Relaxed structures: SnGeN2

Films of SnGeN2 with (010) faces were cut to different thicknesses. Each has the bulk's composition, and bare surfaces. Indices refer to the conventional cell of the ordered crystal (Ima2). The in-plane lattice was held at the bulk's, and all atoms relaxed.

SnGeN2 (Ima2), relaxed in PBE (VASP):
{"group": "Ima2", "cell": {"a": 5.708, "b": 7.811, "c": 5.154}, "sites": [["Ge", "4b", 0.25, 0.132, 0.2523], ["N", "4a", 0, 0, 0.4036], ["N", "4b", 0.25, 0.1458, 0.8949], ["Sn", "4b", 0.25, 0.6184, 0.1992]]}

The (010) surface of SnGeN2 (Ima2), 3.9 Å film, relaxed in PBE (VASP):
8
Lattice="5.1542 0 0 0 5.7079 0 0 0 15.278" pbc="T T F"
Sn 3.987 1.427 6.507
N 3.158 4.281 6.729
Ge 1.457 4.281 7.099
N 0.417 0 7.639
N 0.417 2.854 7.639
Ge 1.457 1.427 8.179
N 3.158 1.427 8.55
Sn 3.987 4.281 8.771

The (010) surface of SnGeN2 (Ima2), 7.8 Å film, relaxed in PBE (VASP):
16
Lattice="5.1542 0 0 0 5.7079 0 0 0 19.1838" pbc="T T F"
Sn 3.985 1.427 6.61
N 3.193 4.281 6.69
Ge 1.513 4.281 7.176
N 0.458 0.035 7.614
N 0.458 2.819 7.614
Sn 4.137 4.281 8.612
Ge 1.224 1.427 8.684
N 3.072 1.427 8.764
N 0.495 1.427 10.42
Ge 3.801 1.427 10.5
Sn 1.56 4.281 10.571
N 3.035 0.035 11.569
N 3.035 2.819 11.569
Ge 4.09 4.281 12.008
N 0.616 4.281 12.494
Sn 1.408 1.427 12.574

The (010) surface of SnGeN2 (Ima2), 11.7 Å film, relaxed in PBE (VASP):
24
Lattice="5.1542 0 0 0 5.7079 0 0 0 23.0896" pbc="T T F"
Sn 3.993 1.427 6.619
N 3.197 4.281 6.657
Ge 1.513 4.281 7.12
N 0.471 0.026 7.625
N 0.471 2.828 7.625
Sn 4.124 4.281 8.618
Ge 1.245 1.427 8.673
N 3.09 1.427 8.768
N 0.521 1.427 10.416
Ge 3.83 1.427 10.504
Sn 1.554 4.281 10.62
N 3.05 0 11.545
N 3.05 2.854 11.545
Sn 1.554 1.427 12.469
Ge 3.83 4.281 12.585
N 0.521 4.281 12.673
N 3.09 4.281 14.321
Ge 1.245 4.281 14.417
Sn 4.124 1.427 14.472
N 0.471 2.88 15.465
N 0.471 5.682 15.465
Ge 1.513 1.427 15.969
N 3.197 1.427 16.433
Sn 3.993 4.281 16.471
